Relaxed structures: BiInS3

In BiInS3, every In atom was replaced by Al or Ga. Each began in the structure of BiInS3, and the atoms and the lattice relaxed within its symmetry.

BiGaS3 (P21/m), held on the lattice of BiInS3, relaxed in PBEsol (GPAW):
{"group": "P2_1/m", "cell": {"a": 6.537, "b": 3.872, "c": 9.79, "beta": 91.44}, "sites": [["Bi", "2e", 0.3615, 0.25, 0.6414], ["Ga", "2e", 0.1596, 0.75, 0.9257], ["S", "2e", 0.0318, 0.75, 0.1463], ["S", "2e", 0.273, 0.75, 0.4438], ["S", "2e", 0.4748, 0.75, 0.8411]]}
